MnFe2Co (Pmmm)

The starting structure is that of Fe3Co (P4/mmm), with 1/3 of the Fe replaced by Mn in one ordered arrangement.

VASP relaxed the cell in PBE, with PBE PAW potentials (Mn_pv, Fe, Co), a 500 eV cutoff, Gaussian smearing of 0.1 eV. That geometry also served for SCAN (VASP). A copy was also relaxed with the machine-learned potential MACE-MPA-0.

Computing times, on virtual CPUs of a shared server
Method | k-points | One run
PBE (VASP) | 14×10×9 | 3.7 min on 2 CPUs
SCAN (VASP) | 14×10×9 | 6.6 min on 12 CPUs
MACE-MPA-0 | n/a | under 1 s on 1 CPU
One run is the wall time to compute the 4-atom cell from scratch, at fixed geometry with those k-points, plus any analysis of its bands, orbitals and charges, which differs between methods.

The density of states is a broadened average over interpolated bands, and can be 20% or more from the value at the Fermi level itself. The formation energy's elemental references include antiferromagnetic fcc Mn. The Fermi velocity is from interpolated bands, which at times puts it 10 to 20% too low. The spins were started parallel, and another order may lie lower. The k-mesh alone can make changes of about 3% in the density of states, so its trend here is hardly resolved.

The crystal is orthorhombic (Pmmm). Its primitive cell in POSCAR format:
MnFe2Co
1.0
2.8153 0 0
0 4.0139 0
0 0 4.0276
Mn Fe Co
1 2 1
Direct
0.5 0.5 0
0 0.5 0.5
0.5 0 0.5
0 0 0

Property | Method and value
Formation energy (eV/atom) | PBE gives 0.021, MACE-MPA-0 gives 0.017
Spin moment per atom (μB) | PBE gives 2.02, SCAN gives 2.29
Volume per atom (Å³) | PBE gives 11.38, MACE-MPA-0 gives 11.62
Bulk modulus (GPa) | MACE-MPA-0 gives 165
Density of states at E_F (states/eV per atom) | PBE gives 0.94, SCAN gives 0.94
Mean Fermi velocity (10⁵ m/s) | PBE gives 2.6, SCAN gives 2.9

It has no band gap in PBE, and the states at the Fermi level are mainly Fe d and Mn d. In Quantum ESPRESSO, PBE gives a density of states at E_F of 1.04 states/eV per atom.

At 0 K, MACE-MPA-0 finds no imaginary vibration in a supercell of 64 atoms. In PBE it is unstable against its elements.